MoFe3Ge4 (R3)

MoFe3Ge4 was built from MoMn3Ge4 (R3; itself made from MnGe by substitution) by replacing Mn by Fe.

How was it computed?
VASP relaxed the cell in PBEsol, with PBE PAW potentials (Fe, Ge_d, Mo_sv), a 500 eV cutoff, Gaussian smearing of 0.1 eV. That geometry also served for RPBE (Quantum ESPRESSO). A copy was also relaxed with the machine-learned potential MACE-MPA-0.

Computing times, on virtual CPUs of a shared server
Method | k-points | One run
PBEsol (VASP) | 8×8×8 | not given
RPBE (Quantum ESPRESSO) | 8×8×8 | 3.5 min on 8 CPUs
MACE-MPA-0 | n/a | under 1 s on 1 CPU
One run is the wall time to compute the 8-atom cell from scratch, at fixed geometry with those k-points, plus any analysis of its bands, orbitals and charges, which differs between methods.

The density of states is a broadened average over interpolated bands, and can be 20% or more from the value at the Fermi level itself. The spins were started parallel, and another order may lie lower.

What does the calculation predict?
Property | PBEsol | MACE-MPA-0 | RPBE
Formation energy (eV/atom) | −0.132 | −0.068 | n/a
Spin moment per atom (μB) | 0.49 | n/a | 0.59
Volume per atom (Å³) | 13.15 | 13.56 | n/a
Bulk modulus (GPa) | n/a | 111 | n/a
Density of states at E_F (states/eV per atom) | 0.97 | n/a | 0.95

It has no band gap in PBEsol, and the states at the Fermi level are mainly Fe d. In Quantum ESPRESSO, PBEsol gives a spin moment per atom of 0.55 μB. Local-orbital PBE in the program CP2K has no result, as it failed a test of convergence.

What is known of its stability?
At 0 K, MACE-MPA-0 finds no imaginary vibration in a supercell of 64 atoms.

Where are the atoms?
{"space_group": "R3 (No. 146, hexagonal axes)", "abc_angstrom": [6.66, 6.66, 8.213], "angles": [90, 90, 120], "sites": [["Fe", "9b", 0.0888, 0.408, 0.0448], ["Ge", "9b", 0.0695, 0.6312, 0.2777], ["Ge", "3a", 0, 0, 0.1669], ["Mo", "3a", 0, 0, 0.8655]]}